Computed properties of AgCuCoSn (Pmmm)

This crystal was modelled from AgCuPdSn (Pmmm; itself made from Pd2CuSn by substitution) by replacing Pd by Co.

Our DFT code relaxed the cell in r2SCAN, with our DFT code's soft PAW datasets, plane waves to 500 eV, Gaussian smearing of 0.1 eV. That geometry also served for the hybrid HSE06 (our DFT code). A copy was also relaxed with PBEsol (VASP).

Computing times, on virtual CPUs of a shared AMD EPYC server
Method | k-points | One run
r2SCAN (our DFT code) | 8×8×10 | 43 s on 1 CPU
r2SCAN (VASP) | 8×8×10 | not given
PBEsol (VASP) | 8×8×10 | not given
r2SCAN+rVV10 (our DFT code) | 8×8×10 | 25 s on 1 CPU
HSE06 (our DFT code) | 7×7×8 | 69 s on 2 CPUs
RPA@r2SCAN (VASP) | n/a | not given
PBEsol+DMFT (w2dynamics) | 12×10×10 | not given
One run is the wall time to compute the 4-atom cell from scratch, at fixed geometry with those k-points, plus any analysis of its bands, orbitals and charges, which differs between methods. The RPA's time for a cell covers about twenty starts of its program, on the primitive cell and several k-meshes, which count as one run. DMFT's k-points and times are for primitive cells, which can have fewer atoms, and one run covers its bands and all the iterations of its loop.

A machine-learned potential finds that this structure, once disturbed, distorts and gains at least 11 meV per atom. The properties listed below are for a state with no moment on Co. Bulk AgCuCoSn was computed without spin, since parallel spins gain little or nothing in it. At its relaxed geometry under PBEsol, an antiparallel start keeps its moments and ends about 10 meV per magnetic atom lower, which may be the k-mesh's error, so whether it is magnetic is left open. The Fermi velocity is from interpolated bands, which at times puts it 10 to 20% too low. HSE06 tends to make a metal's bands too wide and its moments too large, so a GGA is often nearer to measurement. The density of states is a broadened average over interpolated bands, and can be 20% or more from the value at the Fermi level itself.

Property | Method and value
Formation energy (eV/atom) | r2SCAN gives 0.278, PBEsol gives 0.114
Volume per atom (Å³) | r2SCAN gives 14.76, PBEsol gives 14.49
Density of states at E_F (states/eV per atom) | r2SCAN gives 0.63, HSE06 gives 0.35, PBEsol gives 0.65
Mean Fermi velocity (10⁵ m/s) | r2SCAN gives 3.8, HSE06 gives 6.0, PBEsol gives 3.7

It has no band gap in r2SCAN, and the states at the Fermi level are mainly Co d. It has none in HSE06 either. Dynamical mean-field theory (PBEsol+DMFT in w2dynamics; U = 7.3 eV and J = 0.88 eV on Co d) describes the paramagnet at 600 K. Such results depend on U and J. The paramagnet is a Fermi liquid. It has a mass enhancement of 1.7 and no large unscreened d moment.

At 0 K, the machine-learned potential PET-OMat-S finds it unstable, with imaginary vibration in a supercell of 32 atoms (down to 64i cm⁻¹). In r2SCAN it is unstable against its elements. The RPA's numerical error is about 5 meV per atom in a crystal with a clear gap and 15 in one without, or at times three times that, so it doesn't resolve smaller differences. Its formation energies count from magnetic elements whose own energies can be 0.1 to 0.2 eV per atom off. In RPA@r2SCAN (VASP), at the r2SCAN geometry, this crystal's formation energy from the elements is 0.138 eV/atom.

The crystal is orthorhombic (Pmmm). Its primitive cell in POSCAR format:
AgCuCoSn
1.0
3.9633 0 0
0 4.2534 0
0 0 3.502
Cu Co Ag Sn
1 1 1 1
Direct
0 0.5 0.5
0.5 0 0.5
0.5 0.5 0
0 0 0